Relaxed structures: HfMoNb

The crystal structure of HfMoNb was changed from P4/nmm to I4mm or P3m1. The composition was held, and the atoms and the lattice relaxed within each structure's symmetry.

HfMoNb (P4/nmm), relaxed in SCAN+rVV10 (VASP):
{"group": "P4/nmm", "origin": 2, "cell": {"a": 3.254, "c": 10.163}, "sites": [["Hf", "2c", 0.25, 0.25, 0.8951], ["Mo", "2c", 0.25, 0.25, 0.264], ["Nb", "2c", 0.25, 0.25, 0.5875]]}

HfMoNb (I4mm), relaxed in PBEsol (GPAW):
{"group": "I4mm", "cell": {"a": 3.257, "c": 10.078}, "sites": [["Hf", "2a", 0, 0, 0.0073], ["Mo", "2a", 0, 0, 0.6784], ["Nb", "2a", 0, 0, 0.3185]]}

HfMoNb (P3m1), relaxed in PBEsol (GPAW):
{"group": "P3m1", "cell": {"a": 4.556, "c": 2.967}, "sites": [["Hf", "1b", "1/3", "2/3", 0.0361], ["Mo", "1c", "2/3", "1/3", 0.3719], ["Nb", "1a", 0, 0, 0.6432]]}

HfMoNb (P3m1), relaxed in SCAN+rVV10 (VASP):
{"group": "P3m1", "cell": {"a": 4.54, "c": 3.001}, "sites": [["Hf", "1b", "1/3", "2/3", 0.037], ["Mo", "1c", "2/3", "1/3", 0.3716], ["Nb", "1a", 0, 0, 0.6426]]}
